Relaxed structures: CoAuSe4

Biaxial strain was applied to CoAuSe4 in the (001) plane. Positive strain is tensile. Indices refer to the conventional cell of the ordered crystal (P21/c). The atoms and the rest of the lattice relaxed, so that the only stress is the imposed one.

CoAuSe4 (P21/c), -2% biaxial strain in the (001) plane, relaxed in PBE (VASP):
{"group": "P2_1/c", "cell": {"a": 6.377, "b": 5.894, "c": 6.154, "beta": 92.5}, "sites": [["Au", "2a", 0, 0, 0], ["Co", "2d", 0.5, 0, 0.5], ["Se", "4e", 0.1417, 0.0993, 0.3963], ["Se", "4e", 0.4133, 0.6336, 0.3611]]}

CoAuSe4 (P21/c), -1% biaxial strain in the (001) plane, relaxed in PBE (VASP):
{"group": "P2_1/c", "cell": {"a": 6.442, "b": 5.954, "c": 6.095, "beta": 92.8}, "sites": [["Au", "2a", 0, 0, 0], ["Co", "2d", 0.5, 0, 0.5], ["Se", "4e", 0.1416, 0.0986, 0.397], ["Se", "4e", 0.4143, 0.634, 0.3614]]}

CoAuSe4 (P21/c), +1% biaxial strain in the (001) plane, relaxed in PBE (VASP):
{"group": "P2_1/c", "cell": {"a": 6.572, "b": 6.074, "c": 6.0, "beta": 93.38}, "sites": [["Au", "2a", 0, 0, 0], ["Co", "2d", 0.5, 0, 0.5], ["Se", "4e", 0.141, 0.5968, 0.8987], ["Se", "4e", 0.4165, 0.1345, 0.862]]}

CoAuSe4 (P21/c), +2% biaxial strain in the (001) plane, relaxed in PBE (VASP):
{"group": "P2_1/c", "cell": {"a": 6.637, "b": 6.134, "c": 5.961, "beta": 93.67}, "sites": [["Au", "2a", 0, 0, 0], ["Co", "2d", 0.5, 0, 0.5], ["Se", "4e", 0.1406, 0.5958, 0.8996], ["Se", "4e", 0.4177, 0.1346, 0.8622]]}

CoAuSe4 (P21/c), +2% biaxial strain in the (001) plane, other dimensions held, relaxed in PBE (VASP):
{"group": "P2_1/c", "cell": {"a": 6.637, "b": 6.134, "c": 6.045, "beta": 93.15}, "sites": [["Au", "2a", 0, 0, 0], ["Co", "2d", 0.5, 0, 0.5], ["Se", "4e", 0.139, 0.5954, 0.8983], ["Se", "4e", 0.4189, 0.1345, 0.8623]]}
